Relaxed structures: Ge2SiN4

In Ge2SiN4, one Si atom in 4 (4-fold site) was replaced by B or Ga. All runs used one cell of 28 atoms, in which the atoms and the lattice relaxed.

B substituting for Si (4-fold site) in Ge2SiN4 (R3m), 1 in 4, relaxed in r2SCAN (VASP):
28
Lattice="-5.6598 0 0 -2.8299 -4.9015 0 2.8299 -1.6338 9.2658" pbc="T T T"
N -2.83 -1.634 0.523
N -7.196 -4.155 0.588
N -4.124 -4.155 0.588
N -5.66 -1.494 0.588
Ge -5.66 -3.268 1.16
Si -2.83 -4.902 1.728
Si -2.83 -1.634 2.306
N -2.83 -3.349 2.878
N -4.315 -0.776 2.878
N -1.345 -0.776 2.878
N -5.66 -3.268 3.021
Ge -4.238 -4.088 4.079
Ge -1.422 -4.088 4.079
Ge 0 -1.626 4.079
N -5.66 -4.77 5.225
N -4.359 -2.516 5.225
N -1.301 -2.516 5.225
N -2.83 -4.902 5.254
Ge -2.83 -1.634 5.811
Si 0 -3.268 6.381
B -2.83 -4.902 6.884
N -4.272 -4.069 7.471
N -1.388 -4.069 7.471
N 0 -1.665 7.471
N -2.83 -1.634 7.637
Ge 0 -4.895 8.659
Ge -1.41 -2.454 8.659
Ge 1.41 -2.454 8.659

B substituting for Si (4-fold site) in Ge2SiN4 (R3m), 1 in 4, relaxed in PBEsol (VASP):
28
Lattice="-5.6609 0 0 -2.8304 -4.9025 0 2.8304 -1.6342 9.2752" pbc="T T T"
N -2.83 -1.634 0.519
N -7.197 -4.155 0.589
N -4.124 -4.155 0.589
N -5.661 -1.494 0.589
Ge -5.661 -3.268 1.163
Si -2.83 -4.902 1.731
Si -2.83 -1.634 2.308
N -2.83 -3.351 2.879
N -4.317 -0.776 2.879
N -1.344 -0.776 2.879
N -5.661 -3.268 3.026
Ge -4.238 -4.09 4.086
Ge -1.423 -4.09 4.086
Ge 0 -1.625 4.086
N -5.661 -4.772 5.232
N -4.359 -2.517 5.232
N -1.302 -2.517 5.232
N -2.83 -4.902 5.266
Ge -2.83 -1.634 5.815
Si 0 -3.268 6.39
B -2.83 -4.902 6.899
N -4.264 -4.075 7.473
N -1.397 -4.075 7.473
N 0 -1.655 7.473
N -2.83 -1.634 7.643
Ge 0 -4.896 8.664
Ge -1.41 -2.455 8.664
Ge 1.41 -2.455 8.664

Ga substituting for Si (4-fold site) in Ge2SiN4 (R3m), 1 in 4, relaxed in r2SCAN (VASP):
28
Lattice="-5.7357 0 0 -2.8678 -4.9673 0 2.8678 -1.6558 9.404" pbc="T T T"
N -7.29 -4.209 0.596
N -4.181 -4.209 0.596
N -2.868 -1.656 0.569
N -5.736 -1.517 0.596
Ge -5.736 -3.312 1.19
Si -2.868 -4.967 1.758
Si -2.868 -1.656 2.331
N -2.868 -3.381 2.89
N -4.362 -0.793 2.89
N -1.374 -0.793 2.89
N -5.736 -3.312 3.061
Ge -4.298 -4.141 4.101
Ge -1.437 -4.141 4.101
Ge 0 -1.652 4.101
N -2.868 -4.967 5.094
N -5.736 -4.826 5.304
N -4.424 -2.554 5.304
N -1.311 -2.554 5.304
Ge -2.868 -1.656 5.893
Si 0 -3.312 6.497
Ga -2.868 -4.967 7.031
N -4.448 -4.055 7.654
N -1.288 -4.055 7.654
N 0 -1.824 7.654
N -2.868 -1.656 7.764
Ge 0 -4.948 8.827
Ge -1.418 -2.493 8.827
Ge 1.418 -2.493 8.827

Ga substituting for Si (4-fold site) in Ge2SiN4 (R3m), 1 in 4, relaxed in PBEsol (VASP):
28
Lattice="-5.7386 0 0 -2.8693 -4.9697 0 2.8693 -1.6566 9.4122" pbc="T T T"
N -7.294 -4.211 0.598
N -4.183 -4.211 0.598
N -2.869 -1.657 0.567
N -5.739 -1.517 0.598
Ge -5.739 -3.313 1.191
Si -2.869 -4.97 1.762
Si -2.869 -1.657 2.334
N -2.869 -3.384 2.892
N -4.366 -0.793 2.892
N -1.373 -0.793 2.892
N -5.739 -3.313 3.065
Ge -4.3 -4.143 4.105
Ge -1.438 -4.143 4.105
Ge 0 -1.653 4.105
N -2.869 -4.97 5.103
N -5.739 -4.828 5.31
N -4.426 -2.556 5.31
N -1.312 -2.556 5.31
Ge -2.869 -1.657 5.898
Si 0 -3.313 6.501
Ga -2.869 -4.97 7.038
N -4.447 -4.059 7.658
N -1.291 -4.059 7.658
N 0 -1.822 7.658
N -2.869 -1.657 7.77
Ge 0 -4.951 8.834
Ge -1.418 -2.494 8.834
Ge 1.418 -2.494 8.834
